Relaxed structures: Nb2VPd9

In Nb2VPd9, one Nb atom in 4 was replaced by Ti, Mo or W. All runs used one cell of 24 atoms, in which the atoms and the lattice relaxed.

Nb2VPd9 (P4/mmm), spin-polarized, relaxed in r2SCAN:
{"group": "P4/mmm", "cell": {"a": 3.939, "c": 11.755}, "sites": [["Nb", "2g", 0, 0, 0.3265], ["Pd", "1c", 0.5, 0.5, 0], ["Pd", "2e", 0, 0.5, 0.5], ["Pd", "2h", 0.5, 0.5, 0.336], ["Pd", "4i", 0, 0.5, 0.1687], ["V", "1a", 0, 0, 0]]}

Nb2VPd9 (P4/mmm), spin-polarized, relaxed in PBEsol:
{"group": "P4/mmm", "cell": {"a": 3.901, "c": 11.676}, "sites": [["Nb", "2g", 0, 0, 0.3275], ["Pd", "1c", 0.5, 0.5, 0], ["Pd", "2e", 0, 0.5, 0.5], ["Pd", "2h", 0.5, 0.5, 0.3344], ["Pd", "4i", 0, 0.5, 0.1674], ["V", "1a", 0, 0, 0]]}

Ti substituting for Nb in Nb2VPd9 (P4/mmm), 1 in 4, spin-polarized, relaxed in r2SCAN:
{"group": "I4mm", "cell": {"a": 5.545, "c": 23.581}, "sites": [["Nb", "2a", 0, 0, 0.3361], ["Nb", "2a", 0, 0, 0.6633], ["Nb", "2a", 0, 0, 0.835], ["Pd", "4b", 0, 0.5, 0.0002], ["Pd", "4b", 0, 0.5, 0.168], ["Pd", "4b", 0, 0.5, 0.3319], ["Pd", "8c", 0.2494, 0.2494, 0.0853], ["Pd", "8c", 0.2496, 0.2496, 0.2498], ["Pd", "8c", 0.2499, 0.2499, 0.9151], ["Ti", "2a", 0, 0, 0.1627], ["V", "2a", 0, 0, 0.0004], ["V", "2a", 0, 0, 0.501]]}

Ti substituting for Nb in Nb2VPd9 (P4/mmm), 1 in 4, spin-polarized, relaxed in PBEsol:
{"group": "I4mm", "cell": {"a": 5.503, "c": 23.312}, "sites": [["Nb", "2a", 0, 0, 0.3359], ["Nb", "2a", 0, 0, 0.6635], ["Nb", "2a", 0, 0, 0.8349], ["Pd", "4b", 0, 0.5, 0.0001], ["Pd", "4b", 0, 0.5, 0.1671], ["Pd", "4b", 0, 0.5, 0.3329], ["Pd", "8c", 0.2494, 0.2494, 0.084], ["Pd", "8c", 0.2497, 0.2497, 0.2498], ["Pd", "8c", 0.25, 0.25, 0.9163], ["Ti", "2a", 0, 0, 0.1634], ["V", "2a", 0, 0, 0.0004], ["V", "2a", 0, 0, 0.5012]]}

Mo substituting for Nb in Nb2VPd9 (P4/mmm), 1 in 4, spin-polarized, relaxed in r2SCAN:
{"group": "I4mm", "cell": {"a": 5.567, "c": 23.452}, "sites": [["Mo", "2a", 0, 0, 0.1644], ["Nb", "2a", 0, 0, 0.3368], ["Nb", "2a", 0, 0, 0.6623], ["Nb", "2a", 0, 0, 0.8342], ["Pd", "4b", 0, 0.5, 0.1674], ["Pd", "4b", 0, 0.5, 0.3329], ["Pd", "4b", 0, 0.5, 0.4996], ["Pd", "8c", 0.2481, 0.2481, 0.5836], ["Pd", "8c", 0.2492, 0.2492, 0.7508], ["Pd", "8c", 0.2495, 0.2495, 0.4157], ["V", "2a", 0, 0, 0.0003], ["V", "2a", 0, 0, 0.5019]]}

Mo substituting for Nb in Nb2VPd9 (P4/mmm), 1 in 4, spin-polarized, relaxed in PBEsol:
{"group": "I4mm", "cell": {"a": 5.509, "c": 23.318}, "sites": [["Mo", "2a", 0, 0, 0.164], ["Nb", "2a", 0, 0, 0.3362], ["Nb", "2a", 0, 0, 0.6635], ["Nb", "2a", 0, 0, 0.8346], ["Pd", "4b", 0, 0.5, 0.167], ["Pd", "4b", 0, 0.5, 0.3332], ["Pd", "4b", 0, 0.5, 0.4998], ["Pd", "8c", 0.2492, 0.2492, 0.5832], ["Pd", "8c", 0.2498, 0.2498, 0.7503], ["Pd", "8c", 0.2499, 0.2499, 0.9164], ["V", "2a", 0, 0, 0.0001], ["V", "2a", 0, 0, 0.502]]}

W substituting for Nb in Nb2VPd9 (P4/mmm), 1 in 4, spin-polarized, relaxed in r2SCAN:
{"group": "I4mm", "cell": {"a": 5.562, "c": 23.487}, "sites": [["Nb", "2a", 0, 0, 0.3369], ["Nb", "2a", 0, 0, 0.6634], ["Nb", "2a", 0, 0, 0.836], ["Pd", "4b", 0, 0.5, 0.0002], ["Pd", "4b", 0, 0.5, 0.1676], ["Pd", "4b", 0, 0.5, 0.3319], ["Pd", "8c", 0.249, 0.249, 0.2498], ["Pd", "8c", 0.2495, 0.2495, 0.0846], ["Pd", "8c", 0.2498, 0.2498, 0.4157], ["V", "2a", 0, 0, 0.5009], ["V", "2a", 0, 0, 0.9999], ["W", "2a", 0, 0, 0.1635]]}

W substituting for Nb in Nb2VPd9 (P4/mmm), 1 in 4, spin-polarized, relaxed in PBEsol:
{"group": "I4mm", "cell": {"a": 5.508, "c": 23.334}, "sites": [["Nb", "2a", 0, 0, 0.3365], ["Nb", "2a", 0, 0, 0.6637], ["Nb", "2a", 0, 0, 0.8355], ["Pd", "4b", 0, 0.5, 0.0002], ["Pd", "4b", 0, 0.5, 0.1671], ["Pd", "4b", 0, 0.5, 0.3326], ["Pd", "8c", 0.2492, 0.2492, 0.2496], ["Pd", "8c", 0.2492, 0.2492, 0.084], ["Pd", "8c", 0.2498, 0.2498, 0.9163], ["V", "2a", 0, 0, 0.501], ["V", "2a", 0, 0, 0.9997], ["W", "2a", 0, 0, 0.164]]}
